Relaxed structures: In3BAs4

A uniaxial stress strained In3BAs4 along [010]. Positive strain is tensile. Indices refer to the conventional cell of the ordered crystal (Pm). The atoms and the rest of the lattice relaxed, so that the only stress is the imposed one.

In3BAs4 (Pm), +1.5% uniaxial strain along [010], relaxed in PBE (VASP):
{"group": "Pm", "cell": {"a": 6.788, "b": 4.16, "c": 7.171, "beta": 90.18}, "sites": [["As", "1a", 0.3927, 0, 0.3842], ["As", "1a", 0.8151, 0, 0.6731], ["As", "1b", 0.4022, 0.5, 0.7907], ["As", "1b", 0.8939, 0.5, 0.1614], ["B", "1a", 0.505, 0, 0.657], ["In", "1a", 0.0023, 0, 0.3527], ["In", "1b", 0.0053, 0.5, 0.8131], ["In", "1b", 0.5035, 0.5, 0.1678]]}

In3BAs4 (Pm), +3% uniaxial strain along [010], relaxed in PBE (VASP):
{"group": "Pm", "cell": {"a": 6.775, "b": 4.222, "c": 7.133, "beta": 90.23}, "sites": [["As", "1a", 0.3933, 0, 0.3818], ["As", "1a", 0.8156, 0, 0.6763], ["As", "1b", 0.4023, 0.5, 0.7886], ["As", "1b", 0.8943, 0.5, 0.1643], ["B", "1a", 0.5057, 0, 0.6554], ["In", "1a", 0.0016, 0, 0.3529], ["In", "1b", 0.0047, 0.5, 0.8135], ["In", "1b", 0.5026, 0.5, 0.1672]]}

In3BAs4 (Pm), +4.5% uniaxial strain along [010], relaxed in PBE (VASP):
{"group": "Pm", "cell": {"a": 6.762, "b": 4.283, "c": 7.094, "beta": 90.28}, "sites": [["As", "1a", 0.3939, 0, 0.3793], ["As", "1a", 0.816, 0, 0.6797], ["As", "1b", 0.4024, 0.5, 0.7863], ["As", "1b", 0.8946, 0.5, 0.1674], ["B", "1a", 0.5064, 0, 0.6538], ["In", "1a", 0.0008, 0, 0.3532], ["In", "1b", 0.0042, 0.5, 0.8139], ["In", "1b", 0.5017, 0.5, 0.1665]]}

In3BAs4 (Pm), +4.5% uniaxial strain along [010], other dimensions held, relaxed in PBE (VASP):
{"group": "Pm", "cell": {"a": 6.801, "b": 4.283, "c": 7.209, "beta": 90.12}, "sites": [["As", "1a", 0.3939, 0, 0.382], ["As", "1a", 0.8164, 0, 0.6759], ["As", "1b", 0.4019, 0.5, 0.7886], ["As", "1b", 0.8952, 0.5, 0.1654], ["B", "1a", 0.5065, 0, 0.6536], ["In", "1a", 0.0009, 0, 0.3522], ["In", "1b", 0.0026, 0.5, 0.8143], ["In", "1b", 0.5026, 0.5, 0.168]]}
